Relaxed structures: BiAlO2S

In BiAlO2S, every Bi atom was replaced by Y or Sb. Each began in the structure of BiAlO2S, and the atoms and the lattice relaxed within its symmetry.

BiAlO2S (P4mm), relaxed in HSE06 (our DFT code):
{"group": "P4mm", "cell": {"a": 3.703, "c": 5.551}, "sites": [["Al", "1b", 0.5, 0.5, 0.3561], ["Bi", "1a", 0, 0, 0.0008], ["O", "2c", 0, 0.5, 0.2631], ["S", "1b", 0.5, 0.5, 0.7656]]}

BiAlO2S (P4mm), relaxed in BLYP (VASP):
{"group": "P4mm", "cell": {"a": 3.772, "c": 5.742}, "sites": [["Al", "1b", 0.5, 0.5, 0.36], ["Bi", "1a", 0, 0, 0.0019], ["O", "2c", 0, 0.5, 0.2638], ["S", "1b", 0.5, 0.5, 0.759]]}

BiAlO2S (P4mm), relaxed in LAK (VASP):
{"group": "P4mm", "cell": {"a": 3.737, "c": 5.652}, "sites": [["Al", "1b", 0.5, 0.5, 0.3601], ["Bi", "1a", 0, 0, 0.0023], ["O", "2c", 0, 0.5, 0.2636], ["S", "1b", 0.5, 0.5, 0.759]]}

BiAlO2S (P4mm), relaxed in HISS (our DFT code):
{"group": "P4mm", "cell": {"a": 3.689, "c": 5.531}, "sites": [["Al", "1b", 0.5, 0.5, 0.357], ["Bi", "1a", 0, 0, 0.0019], ["O", "2c", 0, 0.5, 0.2621], ["S", "1b", 0.5, 0.5, 0.7654]]}

YAlO2S (P4mm), relaxed in BLYP (VASP):
{"group": "P4mm", "cell": {"a": 3.701, "c": 5.6}, "sites": [["Al", "1b", 0.5, 0.5, 0.3565], ["O", "2c", 0, 0.5, 0.256], ["S", "1b", 0.5, 0.5, 0.7674], ["Y", "1a", 0, 0, 0.0127]]}

YAlO2S (P4mm), relaxed in HISS (our DFT code):
{"group": "P4mm", "cell": {"a": 3.633, "c": 5.457}, "sites": [["Al", "1b", 0.5, 0.5, 0.3527], ["O", "2c", 0, 0.5, 0.2572], ["S", "1b", 0.5, 0.5, 0.7702], ["Y", "1a", 0, 0, 0.0114]]}

SbAlO2S (P4mm), relaxed in PBEsol (our DFT code):
{"group": "P4mm", "cell": {"a": 3.669, "c": 5.4}, "sites": [["Al", "1b", 0.5, 0.5, 0.3554], ["O", "2c", 0, 0.5, 0.2587], ["S", "1b", 0.5, 0.5, 0.7755], ["Sb", "1a", 0, 0, 0.0004]]}

SbAlO2S (P4mm), relaxed in r2SCAN (our DFT code):
{"group": "P4mm", "cell": {"a": 3.669, "c": 5.454}, "sites": [["Al", "1b", 0.5, 0.5, 0.3577], ["O", "2c", 0, 0.5, 0.2578], ["S", "1b", 0.5, 0.5, 0.7706], ["Sb", "1a", 0, 0, 0.0047]]}

SbAlO2S (P4mm), relaxed in BLYP (VASP):
{"group": "P4mm", "cell": {"a": 3.728, "c": 5.643}, "sites": [["Al", "1b", 0.5, 0.5, 0.3613], ["O", "2c", 0, 0.5, 0.2578], ["S", "1b", 0.5, 0.5, 0.7638], ["Sb", "1a", 0, 0, 0.0078]]}

SbAlO2S (P4mm), relaxed in LAK (VASP):
{"group": "P4mm", "cell": {"a": 3.687, "c": 5.537}, "sites": [["Al", "1b", 0.5, 0.5, 0.3617], ["O", "2c", 0, 0.5, 0.2562], ["S", "1b", 0.5, 0.5, 0.7648], ["Sb", "1a", 0, 0, 0.0097]]}

SbAlO2S (P4mm), relaxed in HISS (our DFT code):
{"group": "P4mm", "cell": {"a": 3.647, "c": 5.423}, "sites": [["Al", "1b", 0.5, 0.5, 0.3587], ["O", "2c", 0, 0.5, 0.2557], ["S", "1b", 0.5, 0.5, 0.7711], ["Sb", "1a", 0, 0, 0.0074]]}

SbAlO2S (P4mm), relaxed in LDA (CP2K):
{"group": "P4mm", "cell": {"a": 3.65, "c": 5.379}, "sites": [["Al", "1b", 0.5, 0.5, 0.3557], ["O", "2c", 0, 0.5, 0.2604], ["S", "1b", 0.5, 0.5, 0.7743], ["Sb", "1a", 0, 0, 0.9978]]}

YAlO2S (P4mm), held on the lattice of BiAlO2S, relaxed in HSE06 (our DFT code):
{"group": "P4mm", "cell": {"a": 3.703, "c": 5.551}, "sites": [["Al", "1b", 0.5, 0.5, 0.3523], ["O", "2c", 0, 0.5, 0.2554], ["S", "1b", 0.5, 0.5, 0.7693], ["Y", "1a", 0, 0, 0.0162]]}

YAlO2S (P4mm), held on the lattice of BiAlO2S, relaxed in PBEsol (our DFT code):
{"group": "P4mm", "cell": {"a": 3.709, "c": 5.514}, "sites": [["Al", "1b", 0.5, 0.5, 0.3516], ["O", "2c", 0, 0.5, 0.255], ["S", "1b", 0.5, 0.5, 0.7724], ["Y", "1a", 0, 0, 0.0147]]}

YAlO2S (P4mm), held on the lattice of BiAlO2S, relaxed in r2SCAN (our DFT code):
{"group": "P4mm", "cell": {"a": 3.71, "c": 5.568}, "sites": [["Al", "1b", 0.5, 0.5, 0.353], ["O", "2c", 0, 0.5, 0.2558], ["S", "1b", 0.5, 0.5, 0.7685], ["Y", "1a", 0, 0, 0.0156]]}

YAlO2S (P4mm), held on the lattice of BiAlO2S, relaxed in BLYP (VASP):
{"group": "P4mm", "cell": {"a": 3.772, "c": 5.742}, "sites": [["Al", "1b", 0.5, 0.5, 0.3574], ["O", "2c", 0, 0.5, 0.2536], ["S", "1b", 0.5, 0.5, 0.7646], ["Y", "1a", 0, 0, 0.0194]]}

YAlO2S (P4mm), held on the lattice of BiAlO2S, relaxed in LAK (VASP):
{"group": "P4mm", "cell": {"a": 3.737, "c": 5.654}, "sites": [["Al", "1b", 0.5, 0.5, 0.3562], ["O", "2c", 0, 0.5, 0.2554], ["S", "1b", 0.5, 0.5, 0.7651], ["Y", "1a", 0, 0, 0.0165]]}

YAlO2S (P4mm), held on the lattice of BiAlO2S, relaxed in HISS (our DFT code):
{"group": "P4mm", "cell": {"a": 3.689, "c": 5.532}, "sites": [["Al", "1b", 0.5, 0.5, 0.3526], ["O", "2c", 0, 0.5, 0.2556], ["S", "1b", 0.5, 0.5, 0.7689], ["Y", "1a", 0, 0, 0.0157]]}

YAlO2S (P4mm), held on the lattice of BiAlO2S, relaxed in LDA (CP2K):
{"group": "P4mm", "cell": {"a": 3.69, "c": 5.497}, "sites": [["Al", "1b", 0.5, 0.5, 0.3532], ["O", "2c", 0, 0.5, 0.2538], ["S", "1b", 0.5, 0.5, 0.7727], ["Y", "1a", 0, 0, 0.0153]]}
